Relaxed structures: CuCrS2

One point defect at a time was put into CuCrS2: S interstitial; H interstitial. The perfect cell has 28 atoms. Its lattice was held, and the atoms relaxed.

CuCrS2 (R3m), spin-polarized, relaxed in r2SCAN (our DFT code):
{"group": "R3m", "cell": {"a": 3.513, "c": 18.344}, "sites": [["Cr", "3a", 0, 0, 0.0005], ["Cu", "3a", 0, 0, 0.8539], ["S", "3a", 0, 0, 0.2546], ["S", "3a", 0, 0, 0.7346]]}

CuCrS2 (R3m), spin-polarized, relaxed in PBEsol+U (our DFT code):
{"group": "R3m", "cell": {"a": 3.509, "c": 18.435}, "sites": [["Cr", "3a", 0, 0, 0.9998], ["Cu", "3a", 0, 0, 0.1464], ["S", "3a", 0, 0, 0.2663], ["S", "3a", 0, 0, 0.7437]]}

CuCrS2 (R3m), spin-polarized, relaxed in r2SCAN+rVV10 (our DFT code):
{"group": "R3m", "cell": {"a": 3.495, "c": 18.309}, "sites": [["Cr", "3a", 0, 0, 0.9995], ["Cu", "3a", 0, 0, 0.1461], ["S", "3a", 0, 0, 0.2652], ["S", "3a", 0, 0, 0.7455]]}

A neutral S interstitial in CuCrS2 (R3m), 28-atom cell, spin-polarized, relaxed in r2SCAN (our DFT code):
{"group": "R3", "cell": {"a": 9.294, "c": 18.344}, "sites": [["Cr", "3a", 0, 0, 0.5691], ["Cr", "9b", 0.0413, 0.2342, 0.2341], ["Cr", "9b", 0.1345, 0.7133, 0.5743], ["Cu", "3a", 0, 0, 0.4215], ["Cu", "9b", 0.0554, 0.2484, 0.0916], ["Cu", "9b", 0.1132, 0.7226, 0.4185], ["S", "3a", 0, 0, 0.3019], ["S", "3a", 0, 0, 0.7505], ["S", "3a", 0, 0, 0.8585], ["S", "9b", 0.0477, 0.2432, 0.9737], ["S", "9b", 0.0519, 0.2387, 0.4918], ["S", "9b", 0.1423, 0.7151, 0.8222], ["S", "9b", 0.1466, 0.7281, 0.2993]]}

A neutral S interstitial in CuCrS2 (R3m), 28-atom cell, spin-polarized, relaxed in PBEsol (VASP):
{"group": "R3", "cell": {"a": 9.162, "c": 18.125}, "sites": [["Cr", "3a", 0, 0, 0.7203], ["Cr", "9b", 0.0468, 0.8011, 0.3837], ["Cr", "9b", 0.1404, 0.4334, 0.7234], ["Cu", "3a", 0, 0, 0.868], ["Cu", "9b", 0.0557, 0.6092, 0.2047], ["Cu", "9b", 0.1401, 0.4179, 0.8657], ["S", "3a", 0, 0, 0.4331], ["S", "3a", 0, 0, 0.5432], ["S", "3a", 0, 0, 0.9886], ["S", "9b", 0.0483, 0.8096, 0.135], ["S", "9b", 0.0621, 0.8127, 0.6581], ["S", "9b", 0.1385, 0.4242, 0.9846], ["S", "9b", 0.1466, 0.4291, 0.4642]]}

A neutral S interstitial in CuCrS2 (R3m), 28-atom cell, spin-polarized, relaxed in PBEsol+U (our DFT code):
{"group": "R3", "cell": {"a": 9.284, "c": 18.435}, "sites": [["Cr", "3a", 0, 0, 0.1509], ["Cr", "9b", 0.0417, 0.2342, 0.8149], ["Cr", "9b", 0.1345, 0.7137, 0.1551], ["Cu", "3a", 0, 0, 0.0028], ["Cu", "9b", 0.0537, 0.2472, 0.672], ["Cu", "9b", 0.1119, 0.7243, 0.9999], ["S", "3a", 0, 0, 0.3308], ["S", "3a", 0, 0, 0.4387], ["S", "3a", 0, 0, 0.8825], ["S", "9b", 0.0476, 0.2424, 0.5535], ["S", "9b", 0.051, 0.238, 0.0752], ["S", "9b", 0.1414, 0.7137, 0.4052], ["S", "9b", 0.1474, 0.7287, 0.8805]]}

A neutral S interstitial in CuCrS2 (R3m), 28-atom cell, spin-polarized, relaxed in r2SCAN+rVV10 (our DFT code):
{"group": "R3", "cell": {"a": 9.247, "c": 18.309}, "sites": [["Cr", "3a", 0, 0, 0.1506], ["Cr", "9b", 0.0411, 0.234, 0.8153], ["Cr", "9b", 0.1344, 0.7133, 0.1555], ["Cu", "3a", 0, 0, 0.0029], ["Cu", "9b", 0.0552, 0.2483, 0.6728], ["Cu", "9b", 0.1123, 0.723, 0.9997], ["S", "3a", 0, 0, 0.3313], ["S", "3a", 0, 0, 0.4393], ["S", "3a", 0, 0, 0.8835], ["S", "9b", 0.0475, 0.2429, 0.5551], ["S", "9b", 0.0518, 0.2386, 0.0732], ["S", "9b", 0.1424, 0.7151, 0.4034], ["S", "9b", 0.1466, 0.7285, 0.8808]]}

A neutral H interstitial in CuCrS2 (R3m), 28-atom cell, spin-polarized, relaxed in r2SCAN (our DFT code):
{"group": "R3", "cell": {"a": 9.294, "c": 18.344}, "sites": [["Cr", "3a", 0, 0, 0.1421], ["Cr", "9b", 0.0506, 0.239, 0.8086], ["Cr", "9b", 0.1463, 0.7187, 0.1428], ["Cu", "3a", 0, 0, 0.9961], ["Cu", "9b", 0.0389, 0.1909, 0.6593], ["Cu", "9b", 0.1496, 0.7232, 0.9962], ["H", "3a", 0, 0, 0.6342], ["S", "3a", 0, 0, 0.3963], ["S", "3a", 0, 0, 0.8765], ["S", "9b", 0.0423, 0.2373, 0.0624], ["S", "9b", 0.0514, 0.243, 0.542], ["S", "9b", 0.1373, 0.7166, 0.4001], ["S", "9b", 0.143, 0.713, 0.8769]]}

A neutral H interstitial in CuCrS2 (R3m), 28-atom cell, spin-polarized, relaxed in PBEsol (VASP):
{"group": "R3", "cell": {"a": 9.162, "c": 18.125}, "sites": [["Cr", "3a", 0, 0, 0.4301], ["Cr", "9b", 0.0529, 0.8139, 0.0962], ["Cr", "9b", 0.1442, 0.4273, 0.4287], ["Cu", "3a", 0, 0, 0.5746], ["Cu", "9b", 0.0524, 0.8116, 0.2413], ["Cu", "9b", 0.1771, 0.4713, 0.5781], ["H", "3a", 0, 0, 0.9385], ["S", "3a", 0, 0, 0.1754], ["S", "3a", 0, 0, 0.695], ["S", "9b", 0.0444, 0.8091, 0.3616], ["S", "9b", 0.0483, 0.8047, 0.8362], ["S", "9b", 0.1357, 0.429, 0.1768], ["S", "9b", 0.1444, 0.4266, 0.6971]]}

A neutral H interstitial in CuCrS2 (R3m), 28-atom cell, spin-polarized, relaxed in PBEsol+U (our DFT code):
{"group": "R3", "cell": {"a": 9.284, "c": 18.435}, "sites": [["Cr", "3a", 0, 0, 0.2844], ["Cr", "9b", 0.0504, 0.2385, 0.9514], ["Cr", "9b", 0.1471, 0.7196, 0.2856], ["Cu", "3a", 0, 0, 0.1388], ["Cu", "9b", 0.0395, 0.1918, 0.8026], ["Cu", "9b", 0.149, 0.7221, 0.1387], ["H", "3a", 0, 0, 0.7704], ["S", "3a", 0, 0, 0.0189], ["S", "3a", 0, 0, 0.5411], ["S", "9b", 0.0417, 0.2379, 0.2066], ["S", "9b", 0.0522, 0.2427, 0.6847], ["S", "9b", 0.1382, 0.7169, 0.5446], ["S", "9b", 0.1428, 0.7126, 0.0188]]}

A neutral H interstitial in CuCrS2 (R3m), 28-atom cell, spin-polarized, relaxed in r2SCAN+rVV10 (our DFT code):
{"group": "R3", "cell": {"a": 9.247, "c": 18.309}, "sites": [["Cr", "3a", 0, 0, 0.2847], ["Cr", "9b", 0.0506, 0.2389, 0.9514], ["Cr", "9b", 0.1466, 0.719, 0.2857], ["Cu", "3a", 0, 0, 0.1389], ["Cu", "9b", 0.0392, 0.1925, 0.8024], ["Cu", "9b", 0.1494, 0.7228, 0.139], ["H", "3a", 0, 0, 0.7771], ["S", "3a", 0, 0, 0.0195], ["S", "3a", 0, 0, 0.5392], ["S", "9b", 0.0417, 0.2374, 0.2047], ["S", "9b", 0.0517, 0.2433, 0.6851], ["S", "9b", 0.137, 0.7167, 0.5429], ["S", "9b", 0.143, 0.7128, 0.0199]]}
